Relaxed structures from a DFT study of Hf on Si's site in Si3N4 (P63/m)

They can include metastable forms and reference structures, such as a clean host or a free molecule. Learned potentials proposed many of the starting structures, and made any amorphous part.

A periodic cell (HfN48Si35, charge -4), relaxed in DD-RSH-CAM:
84
Lattice="3.8028 -6.5866 5.8122 -7.6055 0 5.8122 -3.8028 -6.5866 -5.8122" pbc="T T T"
N -3.539 -6.338 -5.068
N -2.752 -8.731 -2.203
N -6.238 -6.395 -2.14
Si -3.992 -3.922 -2.086
N -2.402 -4.582 -1.985
N -1.157 -10.942 -1.002
N -8.964 -6.706 -0.775
Si -3.542 -9.244 -0.741
N -5.101 -8.496 -0.73
N -1.366 -6.814 -0.706
Si -6.226 -5.406 -0.701
N -1.342 -1.95 -0.733
Si -1.546 -5.101 -0.646
N -4.798 -4.402 -0.626
Hf 0.04 -11.021 0.727
N -7.479 -8.822 0.695
N -2.732 -8.773 0.72
N 0.107 -8.726 0.749
Si -6.024 -8.094 0.727
Si -1.275 -7.801 0.722
Si -9.75 -7.193 0.732
N -6.157 -6.343 0.745
N -3.724 -2.189 0.732
Si -2.136 -1.441 0.728
N -2.384 -4.636 0.796
Si -3.958 -3.907 0.773
N -3.824 -10.958 2.144
Si -2.453 -11.994 2.24
Si -3.556 -9.252 2.17
N -5.1 -8.48 2.179
N -1.374 -6.812 2.18
N -8.953 -6.7 2.233
Si -6.227 -5.405 2.186
Si -1.545 -5.097 2.209
N -4.792 -4.394 2.199
N 0.029 -4.397 2.202
N -7.562 -4.331 2.24
Si 0.239 -2.676 2.174
Si -7.338 -2.639 2.196
N -1.354 -1.963 2.191
Si -9.252 -4.932 2.251
N -1.162 -10.952 2.454
N -6.223 -11.163 3.447
Si -7.801 -10.466 3.532
N -7.557 -8.752 3.615
N -2.755 -8.727 3.628
Si -5.974 -8.085 3.619
Si 1.617 -8.111 3.621
Si -1.328 -7.761 3.619
Si -8.932 -7.707 3.594
N -6.164 -6.357 3.635
N 1.372 -6.403 3.586
N -2.408 -4.641 3.628
Si -3.982 -3.9 3.634
N -3.758 -2.2 3.612
N 0.04 -8.792 3.667
N -6.536 -2.156 3.658
Si -2.18 -1.51 3.654
Si -5.12 -1.126 3.682
Si -5.451 -11.521 5.01
N -3.764 -10.922 5.03
Si 1.361 -5.406 5.014
Si -3.549 -9.23 5.08
N -5.107 -8.485 5.077
N -1.351 -6.814 5.068
Si -6.173 -5.409 5.081
Si -1.576 -5.093 5.066
N -7.571 -4.397 5.118
N -4.787 -4.398 5.05
N -0.02 -4.371 5.055
Si -7.366 -2.681 5.099
N -2.73 -8.741 6.54
Si -5.981 -8.077 6.534
Si -1.307 -7.748 6.538
N -6.117 -6.339 6.522
N 1.325 -6.316 6.532
N -2.434 -4.725 6.471
Si -3.963 -3.838 6.49
N -6.542 -2.267 6.541
Si -1.585 -5.092 7.907
N -4.796 -4.39 7.899
N -5.099 -8.489 7.994
N -1.351 -6.815 7.985
Si -6.167 -5.408 7.969

A periodic cell (HfN48Si35, charge +1, net moment 1 μB), relaxed in DD-RSH-CAM:
84
Lattice="3.8028 -6.5866 5.8122 -7.6055 0 5.8122 -3.8028 -6.5866 -5.8122" pbc="T T T"
N -2.788 -8.763 -2.173
N -2.41 -4.599 -2.184
N -6.269 -6.439 -2.124
Si -4.027 -3.968 -2.103
N -1.155 -11.085 -0.964
N -1.389 -1.958 -0.751
Si -3.591 -9.298 -0.734
N -5.158 -8.563 -0.704
N -8.987 -6.819 -0.737
N -1.464 -6.752 -0.735
Si -6.21 -5.452 -0.703
Si -1.58 -5.018 -0.727
N -4.798 -4.442 -0.656
Hf -0.333 -10.515 0.73
N -7.59 -8.783 0.75
N -2.704 -8.849 0.733
N 0.059 -8.488 0.721
Si -6.005 -8.106 0.739
Si -8.973 -7.744 0.728
Si -1.474 -7.613 0.73
N -6.189 -6.389 0.749
N -2.398 -4.585 0.737
N -3.792 -2.197 0.695
Si -2.205 -1.514 0.72
Si -3.993 -3.913 0.758
Si -2.523 -12.086 2.247
N -3.85 -10.999 2.173
Si -3.596 -9.299 2.197
N -5.168 -8.556 2.192
N -8.98 -6.822 2.205
N -1.47 -6.756 2.195
Si -6.197 -5.435 2.188
Si 1.393 -5.389 2.172
Si -9.138 -5.098 2.198
Si -1.58 -5.022 2.195
N -7.569 -4.394 2.206
N -4.801 -4.417 2.188
N 0.011 -4.368 2.186
Si -7.368 -2.686 2.182
Si 0.212 -2.652 2.175
N -1.375 -1.958 2.181
N -1.155 -11.1 2.418
N -0.019 -8.825 3.508
N -6.23 -11.225 3.631
Si -7.817 -10.528 3.566
N -2.785 -8.775 3.631
Si 1.581 -8.126 3.596
Si -1.399 -7.75 3.618
N -6.187 -6.374 3.645
N 1.315 -6.427 3.565
N -2.424 -4.605 3.638
Si -4.002 -3.908 3.622
N -6.58 -2.166 3.629
N -3.792 -2.212 3.616
Si -5.165 -1.17 3.626
Si -5.991 -8.091 3.65
Si -8.999 -7.748 3.654
Si -2.21 -1.548 3.652
N -7.596 -8.796 3.77
Si 1.285 -5.494 5.019
Si -5.343 -11.691 5.067
N -3.771 -10.985 5.063
Si -3.569 -9.28 5.088
N -5.141 -8.533 5.092
N -1.401 -6.815 5.072
Si -6.204 -5.377 5.065
Si -1.619 -5.088 5.084
N -7.596 -4.364 5.086
N -4.815 -4.369 5.056
N -0.042 -4.413 5.087
Si -7.394 -2.646 5.079
N -6.106 -11.282 6.54
N -2.771 -8.775 6.537
Si -5.864 -7.955 6.531
Si -1.375 -7.755 6.531
N 1.41 -6.369 6.535
N -6.098 -6.279 6.52
N -2.451 -4.648 6.527
Si -4.008 -3.905 6.503
N -6.593 -2.149 6.535
N -4.814 -4.377 7.94
N -5.148 -8.54 7.973
N -1.396 -6.809 7.981
Si -1.625 -5.092 7.979

A periodic cell (HfN48Si35, charge +2), relaxed in DD-RSH-CAM:
84
Lattice="3.8028 -6.5866 5.8122 -7.6055 0 5.8122 -3.8028 -6.5866 -5.8122" pbc="T T T"
N -2.807 -8.753 -2.183
N -6.277 -6.444 -2.153
N -2.406 -4.535 -2.199
N -1.171 -11.054 -0.903
Si -3.66 -9.282 -0.779
N -1.521 -6.74 -0.78
Si -1.551 -5.003 -0.804
N -5.197 -8.549 -0.714
N -9.038 -6.742 -0.701
Si -6.233 -5.462 -0.729
N -4.805 -4.463 -0.705
N -1.367 -2.002 -0.733
Hf -0.842 -9.964 0.725
N -2.804 -8.668 0.719
Si -6.05 -8.11 0.735
Si -8.999 -7.714 0.731
Si -2.207 -7.003 0.725
N -6.206 -6.389 0.736
N -2.493 -4.947 0.737
Si -4.05 -3.977 0.746
N -3.75 -2.276 0.703
Si -2.191 -1.534 0.718
N -7.633 -8.785 0.754
N -3.842 -10.985 2.144
Si -2.507 -12.092 2.218
Si -3.65 -9.287 2.227
N -5.192 -8.538 2.186
N -9.045 -6.75 2.174
N -1.5 -6.75 2.221
Si -6.239 -5.45 2.192
Si 1.377 -5.48 2.167
Si -9.175 -5.005 2.176
N -4.817 -4.456 2.202
N -7.577 -4.375 2.21
N 0.015 -4.392 2.174
Si -7.266 -2.681 2.22
Si 0.217 -2.67 2.169
N -1.39 -2.019 2.179
N -1.144 -11.088 2.336
Si -1.556 -5.015 2.278
N 0.02 -8.813 3.484
N -6.236 -11.181 3.613
Si -7.844 -10.534 3.596
Si -0.233 -10.535 3.645
N -2.705 -8.818 3.582
Si 1.636 -8.127 3.603
Si -1.347 -7.765 3.617
Si -9.008 -7.738 3.617
N -6.265 -6.39 3.638
N 1.291 -6.437 3.601
N -3.812 -2.215 3.649
Si -2.234 -1.557 3.634
Si -5.994 -8.092 3.661
N -2.438 -4.585 3.67
Si -4.045 -3.918 3.655
N -6.491 -2.223 3.686
Si -5.157 -1.136 3.663
N -7.619 -8.786 3.755
N -3.772 -10.97 5.046
N -4.934 -8.381 4.999
Si 1.288 -5.498 5.04
Si -5.378 -11.595 5.053
Si -3.473 -9.277 5.059
N -1.383 -6.828 5.081
Si -6.229 -5.474 5.098
Si -1.629 -5.099 5.113
N -4.836 -4.451 5.092
N -7.587 -4.39 5.125
N -0.047 -4.397 5.105
Si -7.361 -2.668 5.097
N -6.154 -10.979 6.523
N -6.59 -9.567 6.532
N -2.686 -8.829 6.54
Si -5.637 -8.12 6.537
Si -1.318 -7.778 6.543
N -6.236 -6.485 6.534
N 1.35 -6.411 6.533
N -2.463 -4.64 6.54
Si -4.038 -3.924 6.527
N -6.587 -2.161 6.55
N -1.387 -6.813 7.992
Si -1.627 -5.091 7.977
N -4.838 -4.442 7.954
N -4.922 -8.378 8.068

A periodic cell (HfN48Si35, charge +1, net moment 1 μB), relaxed in DD-RSH-CAM:
84
Lattice="3.8028 -6.5866 5.8122 -7.6055 0 5.8122 -3.8028 -6.5866 -5.8122" pbc="T T T"
N -2.802 -8.774 -2.17
N -2.391 -4.51 -2.184
Si -1.425 -7.712 -2.145
N -6.267 -6.449 -2.134
N -1.167 -11.072 -0.914
Si -3.648 -9.336 -0.768
Si -1.564 -4.992 -0.752
N -5.182 -8.572 -0.706
N -9.042 -6.743 -0.693
N -1.58 -6.729 -0.729
Si -6.214 -5.456 -0.717
N -4.795 -4.446 -0.691
N -1.357 -1.983 -0.735
Hf -0.83 -10.01 0.733
N -2.758 -8.855 0.718
Si -6.03 -8.11 0.736
Si -8.995 -7.713 0.749
Si -2.478 -7.07 0.725
N -6.218 -6.39 0.74
N -2.409 -4.636 0.739
Si -4.012 -3.928 0.747
N -3.771 -2.222 0.7
Si -2.191 -1.536 0.721
N -7.623 -8.78 0.756
Si -2.5 -12.108 2.229
N -3.853 -11.03 2.167
Si -3.641 -9.339 2.212
N -5.183 -8.566 2.182
N -9.055 -6.747 2.193
N -1.556 -6.742 2.165
Si 1.377 -5.479 2.163
Si -6.217 -5.442 2.186
Si -9.169 -4.999 2.198
Si -1.57 -5.006 2.226
N -7.566 -4.376 2.208
N -4.807 -4.433 2.192
N 0.025 -4.399 2.181
Si -7.261 -2.682 2.22
Si 0.222 -2.678 2.177
N -1.374 -1.994 2.186
N -1.131 -11.115 2.357
N 0.009 -8.803 3.466
N -6.24 -11.176 3.619
Si -7.849 -10.52 3.595
N -2.705 -8.84 3.566
Si 1.633 -8.133 3.6
Si -1.373 -7.745 3.562
N -6.24 -6.388 3.628
N 1.297 -6.444 3.593
Si -4.032 -3.914 3.646
Si -2.218 -1.561 3.645
Si -0.225 -10.529 3.657
Si -5.989 -8.094 3.652
N -2.43 -4.573 3.653
N -6.488 -2.224 3.689
N -3.804 -2.207 3.652
Si -5.155 -1.137 3.667
N -7.625 -8.77 3.765
Si -3.468 -9.277 5.048
N -4.926 -8.379 4.99
Si 1.291 -5.513 5.035
Si -5.373 -11.595 5.058
N -3.765 -10.971 5.05
N -1.418 -6.833 5.053
Si -6.222 -5.47 5.09
Si -1.643 -5.11 5.09
N -7.575 -4.397 5.112
N -4.826 -4.446 5.086
N -0.058 -4.44 5.089
Si -7.361 -2.676 5.099
N -6.143 -10.975 6.532
N -6.575 -9.559 6.524
N -2.696 -8.823 6.535
Si -5.625 -8.117 6.532
Si -1.34 -7.76 6.526
N -6.213 -6.481 6.527
N 1.361 -6.411 6.535
N -2.462 -4.647 6.534
Si -4.032 -3.919 6.523
N -6.581 -2.165 6.554
N -4.832 -4.439 7.95
N -1.415 -6.818 7.994
Si -1.64 -5.102 7.98
N -4.917 -8.38 8.067

A periodic cell (HfN48Si35, charge -3, atomic moments summing to 0.6 μB), relaxed in r2SCAN:
84
Lattice="3.8028 -6.5866 5.8122 -7.6055 0 5.8122 -3.8028 -6.5866 -5.8122" pbc="T T T"
N -2.75 -8.718 -2.181
N -6.227 -6.392 -2.162
N -2.446 -4.659 -2.081
Si -4.014 -3.918 -2.095
N -1.088 -11.057 -0.962
N -8.954 -6.7 -0.808
Si -3.575 -9.232 -0.733
N -5.167 -8.532 -0.723
N -1.349 -6.814 -0.671
Si -6.234 -5.405 -0.724
Si -1.567 -5.097 -0.693
N -1.343 -1.931 -0.737
N -4.817 -4.398 -0.645
Hf 0.027 -10.935 0.731
N -2.757 -8.757 0.719
N -7.657 -8.688 0.69
Si -6.075 -8.079 0.721
N -6.169 -6.347 0.719
N -3.757 -2.185 0.724
Si -2.169 -1.477 0.725
N 0.082 -8.756 0.77
Si -1.296 -7.793 0.751
Si -9.265 -7.39 0.796
N -2.406 -4.619 0.756
Si -3.994 -3.909 0.765
N -10.497 -6.102 1.173
N -3.83 -10.963 2.115
Si -2.449 -11.987 2.224
Si -3.582 -9.251 2.161
N -5.162 -8.522 2.157
N -1.385 -6.792 2.185
Si -6.283 -5.431 2.18
Si -9.3 -5.18 2.199
Si -1.565 -5.073 2.183
N -7.649 -4.376 2.171
N -4.844 -4.397 2.185
N 0.014 -4.37 2.186
Si -7.384 -2.68 2.177
Si 0.241 -2.645 2.176
N -1.358 -1.952 2.185
N -1.168 -10.925 2.419
N -8.585 -6.8 2.352
N -6.221 -11.209 3.447
Si -7.779 -10.518 3.547
N -2.779 -8.714 3.613
Si -5.972 -8.091 3.632
Si 1.603 -8.103 3.614
Si -1.35 -7.742 3.624
N -6.119 -6.361 3.644
N 1.341 -6.397 3.579
N -2.436 -4.619 3.605
Si -4.021 -3.895 3.611
N -6.555 -2.164 3.626
N -3.786 -2.192 3.592
Si -2.205 -1.51 3.638
Si -5.149 -1.113 3.636
N -7.527 -8.829 3.699
N 0.023 -8.785 3.681
Si -8.871 -7.766 3.684
Si -5.454 -11.506 5.024
N -3.769 -10.924 5.004
Si 1.346 -5.426 5.019
Si -3.56 -9.232 5.072
N -5.105 -8.477 5.083
N -1.388 -6.784 5.075
Si -6.189 -5.409 5.077
Si -1.607 -5.054 5.052
N -7.589 -4.384 5.092
N -4.823 -4.359 5.052
N -0.023 -4.368 5.054
Si -7.363 -2.662 5.085
N -2.749 -8.761 6.535
Si -5.991 -8.088 6.536
Si -1.35 -7.749 6.523
N -6.139 -6.344 6.521
N 1.432 -6.329 6.531
N -2.461 -4.598 6.459
Si -4.033 -3.786 6.488
N -6.569 -2.194 6.537
N -1.375 -6.795 7.945
Si -1.599 -5.073 7.881
N -4.825 -4.364 7.911
N -5.118 -8.483 7.994
Si -6.198 -5.404 7.961
